Crystal record: Ca2Ag3 (Immm)

Ca2Ag3 was derived from Ca2Pd3 (Immm) by replacing Pd by Ag.

How was it computed?
r2SCAN: meta-GGA DFT, gave the structure
PBEsol: plane-wave DFT, relaxed for itself

Computing times, on virtual CPUs of a shared Intel Xeon server
Method | k-points | One run
r2SCAN | 11×11×11 | 3.3 min on 1 CPU
PBEsol | 11×11×11 | 2.1 min on 1 CPU
r2SCAN+rVV10 | 11×11×11 | 57 s on 1 CPU
HSE06 | 9×9×9 | 63 s on 12 CPUs
HSE12s | 9×9×9 | 57 s on 12 CPUs
One run is the wall time to compute the 5-atom cell from scratch, at fixed geometry with those k-points, plus any analysis of its bands, orbitals and charges, which differs between methods.

The plasma energy is the unscreened one, from the bands' slopes on the Fermi surface, which was sampled on a fine grid of its own, and not on the k-mesh. It is not the plasmon's energy, which is shifted by transitions between bands. Among metals that have been measured, Drude fits to optical data mostly come within 10% of such values for simple and noble metals. They are up to about 40% lower for transition metals and their compounds, and lower still for strongly correlated ones. The mean over directions is a root mean square. The resistivity is only the part that phonons cause in a perfect, ordered crystal, by the Boltzmann equation with harmonic phonons and no thermal expansion. In tests, half of 74 compounds measured 1.1 to 2 times r2SCAN's value, or 1.2 to 2.1 times PBEsol's, in part from their defects. A quarter measured more, carbides often several times as much, and a few about a third less than was computed. The mean over directions is the inverse of the mean conductivity, and is near a polycrystal's value.

Where are the atoms?
The crystal is orthorhombic (Immm). Its primitive cell in POSCAR format:
Ca2Ag3
1.0
-2.1945 3.1522 4.3762
2.1945 -3.1522 4.3762
2.1945 3.1522 -4.3762
Ca Ag
2 3
Direct
0.2916 0.2916 0
0.7084 0.7084 0
0 0.5 0.5
0.2792 0 0.2792
0.7208 0 0.7208

What is known of its stability?
At 0 K, r2SCAN finds no imaginary vibration in a supercell of 320 atoms.

What does the calculation predict?
Property | r2SCAN | PBEsol
Formation energy (eV/atom) | −0.281 | −0.289
Volume per atom (Å³) | 24.22 | 23.46
Resistivity from phonons at 300 K (mean over directions), in μΩ cm | 9.9 | 10.9
Drude plasma energy (mean over directions), in eV | 5.36 | 5.11

It has no band gap in r2SCAN. It has none in HSE06 or HSE12s either.